Relaxed structures: FeCo2Pd

Films of FeCo2Pd with (110) faces were cut to different thicknesses. Each has the bulk's composition, and bare surfaces. The in-plane lattice was held at the bulk's, and all atoms relaxed.

The (110) surface of FeCo2Pd (P4mm), 3.7 Å film, spin-polarized, relaxed in PBE (VASP):
8
Lattice="7.1188 0 0 0 3.7273 0 0 0 14.8643" pbc="T T F"
Pd 5.357 0 6.446
Co 1.741 0 6.576
Fe 0.173 1.864 6.561
Co 3.408 1.864 6.687
Co 3.408 0 8.177
Fe 0.173 0 8.303
Co 1.741 1.864 8.288
Pd 5.357 1.864 8.418

The (110) surface of FeCo2Pd (P4mm), 5.6 Å film, spin-polarized, relaxed in PBE (VASP):
12
Lattice="7.1188 0 0 0 3.7273 0 0 0 16.7286" pbc="T T F"
Pd 5.305 0 6.366
Fe 0.189 1.864 6.602
Co 3.365 1.864 6.598
Co 1.823 0 6.676
Fe 0.045 0 8.364
Co 3.476 0 8.364
Co 1.831 1.864 8.364
Pd 5.319 1.864 8.364
Co 1.823 0 10.052
Fe 0.189 1.864 10.126
Co 3.365 1.864 10.13
Pd 5.305 0 10.363

The (110) surface of FeCo2Pd (P4mm), 7.5 Å film, spin-polarized, relaxed in PBE (VASP):
16
Lattice="7.1188 0 0 0 3.7273 0 0 0 18.5929" pbc="T T F"
Pd 5.297 0 6.347
Fe 0.241 1.864 6.623
Co 3.318 1.864 6.642
Co 1.808 0 6.688
Co 3.469 0 8.33
Pd 5.324 1.864 8.288
Fe 0.06 0 8.364
Co 1.838 1.864 8.462
Co 1.838 0 10.131
Fe 0.06 1.864 10.229
Pd 5.324 0 10.305
Co 3.469 1.864 10.262
Co 1.808 1.864 11.905
Fe 0.241 0 11.97
Co 3.318 0 11.951
Pd 5.297 1.864 12.246
